Orthorhombic TiVCo2Si2 from first principles

The starting structure is that of VCoSi (Pnma), with 1/2 of the V replaced by Ti in one ordered arrangement.

How was it computed?
VASP relaxed the cell in PBE, with PBE PAW potentials (Si, Ti_sv, V_sv, Co), a 500 eV cutoff, Gaussian smearing of 0.1 eV. A copy was also relaxed with the machine-learned potential PET-OMat-S.

Computing times, on virtual CPUs of a shared server
Method | k-points | One run
PBE (VASP) | 9×5×6 | 3.2 min on 4 CPUs
PET-OMat-S | n/a | under 1 s on 1 CPU
One run is the wall time to compute the 12-atom cell from scratch, at fixed geometry with those k-points, plus any analysis of its bands, orbitals and charges, which differs between methods.

The density of states is a broadened average over interpolated bands, and can be 20% or more from the value at the Fermi level itself. The properties listed below are for a state with no moment on Co. The k-mesh alone can make changes of about 3% in the density of states, so its trend here is hardly resolved.

What does the calculation predict?
Property | PBE | PET-OMat-S
Formation energy (eV/atom) | −0.706 | −0.706
Volume per atom (Å³) | 12.52 | 12.52
Bulk modulus (GPa) | n/a | 189
Density of states within 0.4 eV of E_F (states/eV per atom) | 0.79 | n/a

It has no band gap in PBE, and the states at the Fermi level are mainly Co d and V d.

What is known of its stability?
At 0 K, PET-OMat-S finds no imaginary vibration in a supercell of 24 atoms.

Where are the atoms?
Orthorhombic, Pmc21 (No. 26), with a = 3.630 Å, b = 6.871 Å, c = 6.023 Å
Si 2b (1/2, 0.363, 0.231), 2a (0, 0.124, 0.771)
Ti 2a (0, 0.567, 0.023)
V 2b (1/2, 0.065, 0.480)
Co 2b (1/2, 0.689, 0.353), 2a (0, 0.188, 0.143)